Computed properties of MgZrFeGe2 (C2/m)

This crystal was derived from ScZrFeGe2 (C2/m) by replacing Sc by Mg.

Structure relaxed by r2SCAN in our DFT code. Relaxed separately: the hybrid HSE06 (our DFT code), PBEsol (our DFT code) and the machine-learned potential MACE-MPA-0.

Computing times, on virtual CPUs of a shared AMD EPYC server
Method | k-points | One run
r2SCAN (our DFT code) | 10×10×4 | 2.4 min on 1 CPU
r2SCAN (GPAW) | 10×10×4 | not given
PBEsol (our DFT code) | 10×10×4 | 96 s on 1 CPU
r2SCAN+rVV10 (our DFT code) | 10×10×4 | 89 s on 1 CPU
HSE06 (our DFT code) | 10×10×4 | 98 s on 12 CPUs
MACE-MPA-0 | n/a | under 1 s on 1 CPU
One run is the wall time to compute the 10-atom cell from scratch, at fixed geometry with those k-points, plus any analysis of its bands, orbitals and charges, which differs between methods.

The properties listed below are for a state with no moment on Fe. Bulk MgZrFeGe2 was computed without spin, since parallel spins gain little or nothing in it. At its relaxed geometry under PBEsol, an antiparallel start keeps its moments and ends about 5 meV per magnetic atom lower, which may be the k-mesh's error, so whether it is magnetic is left open. HSE06 tends to make a metal's bands too wide and its moments too large, so a GGA is often nearer to measurement. The density of states is a broadened average over interpolated bands, and can be 20% or more from the value at the Fermi level itself. The k-mesh alone can make changes of about 3% in the density of states, so its trend here is hardly resolved.

The crystal is monoclinic (C2/m). Its primitive cell in extended XYZ format, in Å:
10
Lattice="4.9593 -1.9864 0.0135 4.9593 1.9864 0.0135 -4.5319 0 8.4063" pbc="T T T"
Mg -0.712 0 1.481
Mg 6.099 0 6.952
Fe 2.126 0 1.132
Fe 3.261 0 7.301
Ge -0.734 0 7.895
Ge 6.121 0 0.538
Ge 1.948 0 5.263
Ge 3.439 0 3.17
Zr -0.941 0 5.145
Zr 6.328 0 3.288

At 0 K, PBEsol finds no imaginary vibration at the zone centre.

Property | r2SCAN | HSE06 | PBEsol | MACE-MPA-0
Formation energy (eV/atom) | −0.293 | −0.127 | −0.437 | −0.375
Volume per atom (Å³) | 16.59 | 16.47 | 16.33 | 16.89
Bulk modulus (GPa) | n/a | n/a | n/a | 107
Density of states at E_F (states/eV per atom) | 0.62 | 0.40 | 0.68 | n/a
Highest phonon at Γ (cm⁻¹) | n/a | n/a | 332 | 281

It has no band gap in r2SCAN, and the states at the Fermi level are mainly Fe d and Zr d. It has none in HSE06 either.